Crystal record: Mg2Cl3Br (Pmm2)

This crystal was derived from Zn2Cl3Br (Pmm2) by replacing Zn by Mg.

How was it computed?
Our DFT code relaxed the cell in r2SCAN+D3(BJ), with our DFT code's soft PAW datasets, plane waves to 500 eV, Gaussian smearing of 0.02 eV. A copy was also relaxed with the hybrid HSE06+D3(BJ) (our DFT code) and rVV10 (our DFT code).

Computing times, on virtual CPUs of a shared AMD EPYC server
Method | k-points | One run
r2SCAN+D3(BJ) (our DFT code) | 6×6×2 | 40 s on 1 CPU
r2SCAN+D3(BJ) (VASP) | 6×6×2 | not given
rVV10 (our DFT code) | 6×6×2 | 28 s on 1 CPU
GLLB-SC (GPAW) | 6×6×2 | not given
MGGAC (VASP) | 6×6×2 | not given
TPSSh (VASP) | 4×4×1 | not given
HSE06+D3(BJ) (our DFT code) | 5×5×2 | 63 s on 1 CPU
HSE06+D3(BJ) (VASP) | 5×5×2 | not given
One run is the wall time to compute the 6-atom cell from scratch, at fixed geometry with those k-points, plus any analysis of its bands, orbitals and charges, which differs between methods. Semilocal runs correct the energies, forces and stresses of HSE06+D3(BJ) (our DFT code) and HSE06+D3(BJ) (VASP) for a coarse k-mesh, and a single run's time leaves them out.

The formation energy's elemental references include the Br2 molecule. HSE06+D3(BJ) (our DFT code): In tests on layered crystals, this functional made a layer's own lattice about 1% too small, and put the layers about 3% too close. The HSE06+D3(BJ) k-mesh is coarse, which can put its gap about 0.05 eV off.

What does the calculation predict?
Band gap (eV): r2SCAN+D3(BJ) gives 4.79, HSE06+D3(BJ) gives 5.41, rVV10 gives 3.67
Formation energy (eV/atom): r2SCAN+D3(BJ) gives −2.024, HSE06+D3(BJ) gives −1.941, rVV10 gives −1.925
Volume per atom (Å³): r2SCAN+D3(BJ) gives 26.96, HSE06+D3(BJ) gives 26.36, rVV10 gives 27.00
Bulk modulus (GPa): HSE06+D3(BJ) gives 18, rVV10 gives 19

In r2SCAN+D3(BJ) the gap is indirect; the valence edge is mainly Br p. GLLB-SC in the program GPAW disagrees on the band gap, giving 7.59 eV. Local-orbital LDA in the program SIESTA has no result, as its relaxation didn't settle in 14 steps. The cohesive energies that follow leave out zero-point motion and spin-orbit coupling. Auxiliary-field quantum Monte Carlo (AFQMC, in our DFT code with VASP) gives a cohesive energy of 3.42 ± 0.05 eV/atom at the r2SCAN+D3(BJ) geometry, while PBEsol gives 3.34, r2SCAN gives 3.39, Hartree-Fock gives 2.61 and the RPA on Hartree-Fock's orbitals gives 3.28.

What is known of its stability?
At 0 K, r2SCAN+D3(BJ) finds no imaginary vibration at the zone centre.

Where are the atoms?
The crystal is orthorhombic (Pmm2). Its primitive cell in extended XYZ format, in Å:
6
Lattice="3.9271 0 0 0 3.9656 0 0 0 10.3887" pbc="T T T"
Cl 0 1.983 3.775
Cl 1.964 0 1.392
Cl 1.964 0 6.342
Mg 0 0 0.096
Mg 1.964 1.983 5.071
Br 0 1.983 8.971